Relaxed structures: InAl3B2P6

One point defect at a time was put into InAl3B2P6: B vacancy (site 1 of 2); Al vacancy (site 2 of 3); P vacancy (site 6 of 6). The perfect cell has 36 atoms. Its lattice was held, and the atoms relaxed.

A neutral B vacancy (site 1 of 2) in InAl3B2P6 (P3m1), 36-atom cell, spin-polarized, relaxed in r2SCAN (VASP):
{"group": "P31m", "cell": {"a": 6.373, "c": 18.689}, "sites": [["Al", "1a", 0, 0, 0.4828], ["Al", "1a", 0, 0, 0.8353], ["Al", "2b", "1/3", "2/3", 0.4837], ["Al", "2b", "1/3", "2/3", 0.8295], ["Al", "3c", 0, 0.6684, 0.6573], ["B", "2b", "1/3", "2/3", 0.1896], ["B", "3c", 0, 0.6685, 0.3282], ["In", "3c", 0, 0.6572, 0.0247], ["P", "1a", 0, 0, 0.2936], ["P", "1a", 0, 0, 0.6087], ["P", "1a", 0, 0, 0.9627], ["P", "2b", "1/3", "2/3", 0.2954], ["P", "2b", "1/3", "2/3", 0.6101], ["P", "2b", "1/3", "2/3", 0.9541], ["P", "3c", 0, 0.593, 0.1555], ["P", "3c", 0, 0.6667, 0.435], ["P", "3c", 0, 0.6703, 0.7838]]}

A neutral B vacancy (site 1 of 2) in InAl3B2P6 (P3m1), 36-atom cell, spin-polarized, relaxed in PBEsol (VASP) (doubtful):
{"group": "P31m", "cell": {"a": 6.337, "c": 18.696}, "sites": [["Al", "1a", 0, 0, 0.482], ["Al", "1a", 0, 0, 0.8375], ["Al", "2b", "1/3", "2/3", 0.483], ["Al", "2b", "1/3", "2/3", 0.8301], ["Al", "3c", 0, 0.6688, 0.6575], ["B", "2b", "1/3", "2/3", 0.1899], ["B", "3c", 0, 0.6684, 0.3264], ["In", "3c", 0, 0.6557, 0.0271], ["P", "1a", 0, 0, 0.2923], ["P", "1a", 0, 0, 0.6075], ["P", "1a", 0, 0, 0.9647], ["P", "2b", "1/3", "2/3", 0.2951], ["P", "2b", "1/3", "2/3", 0.6091], ["P", "2b", "1/3", "2/3", 0.9546], ["P", "3c", 0, 0.5911, 0.1571], ["P", "3c", 0, 0.6667, 0.4328], ["P", "3c", 0, 0.6716, 0.7837]]}

A neutral Al vacancy (site 2 of 3) in InAl3B2P6 (P3m1), 36-atom cell, relaxed in r2SCAN (VASP):
{"group": "P31m", "cell": {"a": 6.373, "c": 18.689}, "sites": [["Al", "2b", "1/3", "2/3", 0.654], ["Al", "3c", 0, 0.3191, 0.826], ["Al", "3c", 0, 0.3311, 0.4889], ["B", "1a", 0, 0, 0.3308], ["B", "2b", "1/3", "2/3", 0.3319], ["B", "3c", 0, 0.3339, 0.1903], ["In", "1a", 0, 0, 0.0213], ["In", "2b", "1/3", "2/3", 0.0216], ["P", "1a", 0, 0, 0.1568], ["P", "1a", 0, 0, 0.4355], ["P", "1a", 0, 0, 0.7722], ["P", "2b", "1/3", "2/3", 0.157], ["P", "2b", "1/3", "2/3", 0.4376], ["P", "2b", "1/3", "2/3", 0.7824], ["P", "3c", 0, 0.2932, 0.6127], ["P", "3c", 0, 0.3332, 0.2965], ["P", "3c", 0, 0.3337, 0.9543]]}

A neutral Al vacancy (site 2 of 3) in InAl3B2P6 (P3m1), 36-atom cell, relaxed in PBEsol (VASP):
{"group": "P31m", "cell": {"a": 6.337, "c": 18.696}, "sites": [["Al", "2b", "1/3", "2/3", 0.6527], ["Al", "3c", 0, 0.3149, 0.8253], ["Al", "3c", 0, 0.3303, 0.4902], ["B", "1a", 0, 0, 0.3299], ["B", "2b", "1/3", "2/3", 0.3316], ["B", "3c", 0, 0.3342, 0.1905], ["In", "1a", 0, 0, 0.0232], ["In", "2b", "1/3", "2/3", 0.0222], ["P", "1a", 0, 0, 0.1584], ["P", "1a", 0, 0, 0.4345], ["P", "1a", 0, 0, 0.766], ["P", "2b", "1/3", "2/3", 0.1579], ["P", "2b", "1/3", "2/3", 0.4373], ["P", "2b", "1/3", "2/3", 0.7817], ["P", "3c", 0, 0.2797, 0.6142], ["P", "3c", 0, 0.332, 0.954], ["P", "3c", 0, 0.3334, 0.2969]]}

A neutral P vacancy (site 6 of 6) in InAl3B2P6 (P3m1), 36-atom cell, spin-polarized, relaxed in r2SCAN (VASP):
{"group": "P31m", "cell": {"a": 6.373, "c": 18.689}, "sites": [["Al", "1a", 0, 0, 0.4847], ["Al", "1a", 0, 0, 0.834], ["Al", "2b", "1/3", "2/3", 0.4844], ["Al", "2b", "1/3", "2/3", 0.8333], ["Al", "3c", 0, 0.6661, 0.6588], ["B", "1a", 0, 0, 0.1894], ["B", "2b", "1/3", "2/3", 0.1869], ["B", "3c", 0, 0.6676, 0.3291], ["In", "3c", 0, 0.7223, 0.0165], ["P", "1a", 0, 0, 0.2953], ["P", "1a", 0, 0, 0.6109], ["P", "2b", "1/3", "2/3", 0.294], ["P", "2b", "1/3", "2/3", 0.6104], ["P", "2b", "1/3", "2/3", 0.9602], ["P", "3c", 0, 0.6666, 0.7854], ["P", "3c", 0, 0.6666, 0.4356], ["P", "3c", 0, 0.6698, 0.1544]]}

A neutral P vacancy (site 6 of 6) in InAl3B2P6 (P3m1), 36-atom cell, spin-polarized, relaxed in PBEsol (VASP):
{"group": "P31m", "cell": {"a": 6.337, "c": 18.696}, "sites": [["Al", "1a", 0, 0, 0.4838], ["Al", "1a", 0, 0, 0.8387], ["Al", "2b", "1/3", "2/3", 0.484], ["Al", "2b", "1/3", "2/3", 0.8342], ["Al", "3c", 0, 0.6669, 0.6595], ["B", "1a", 0, 0, 0.1889], ["B", "2b", "1/3", "2/3", 0.1863], ["B", "3c", 0, 0.6672, 0.3276], ["In", "3c", 0, 0.7233, 0.0173], ["P", "1a", 0, 0, 0.2949], ["P", "1a", 0, 0, 0.61], ["P", "2b", "1/3", "2/3", 0.2934], ["P", "2b", "1/3", "2/3", 0.6101], ["P", "2b", "1/3", "2/3", 0.961], ["P", "3c", 0, 0.6663, 0.4339], ["P", "3c", 0, 0.6692, 0.7862], ["P", "3c", 0, 0.6699, 0.1549]]}
